Computed properties of SnHg4SeTe4 (I4/mmm)

SnHg4SeTe4 was derived from SnGe4SeTe4 (I4/mmm; itself made from GeTe by substitution) by replacing Ge by Hg.

Method
We optimised the atoms and lattice with plane-wave r2SCAN in VASP, keeping the symmetry. For comparison we relaxed it with PBEsol (VASP) and the machine-learned potential PET-MAD-S 1.6.

Computing times, on virtual CPUs of a shared AMD EPYC server
Method | k-points | One run
r2SCAN (VASP) | 7×7×7 | 4.8 min on 12 CPUs
PBEsol (VASP) | 7×7×7 | 4.3 min on 1 CPU
HSE06 (VASP) | 4×4×4 | 30 min on 16 CPUs
PET-MAD-S 1.6 | n/a | under 1 s on 1 CPU
One run is the wall time to compute the 10-atom cell from scratch, at fixed geometry with those k-points, plus any analysis of its bands, orbitals and charges, which differs between methods.

A machine-learned potential finds that this structure, once disturbed, distorts and gains at least 69 meV per atom. The density of states is a broadened average over interpolated bands, and can be 20% or more from the value at the Fermi level itself.

Structure
The crystal is tetragonal (I4/mmm). Its primitive cell in extended XYZ format, in Å:
10
Lattice="0 -4.2513 0 -4.2513 0 0 2.1256 -2.1256 -15.5372" pbc="T T T"
Hg 0 -4.251 -3.068
Hg -2.126 -2.126 -6.28
Hg 0 -4.251 -9.257
Hg -2.126 -2.126 -12.469
Se 0 0 0
Sn -2.126 -2.126 0
Te 0 -4.251 -6.173
Te -2.126 -2.126 -9.364
Te 0 -4.251 -12.471
Te -2.126 -2.126 -3.066

Properties
Property | r2SCAN | PBEsol | PET-MAD-S 1.6
Formation energy (eV/atom) | −0.122 | −0.136 | −0.136
Volume per atom (Å³) | 28.08 | 26.92 | 28.31
Bulk modulus (GPa) | n/a | n/a | 47
Density of states at E_F (states/eV per atom) | 0.43 | 0.45 | n/a

It has no band gap in r2SCAN.

Stability
At 0 K, PET-MAD-S 1.6 finds it unstable, with imaginary vibration at the zone centre (down to 60i cm⁻¹).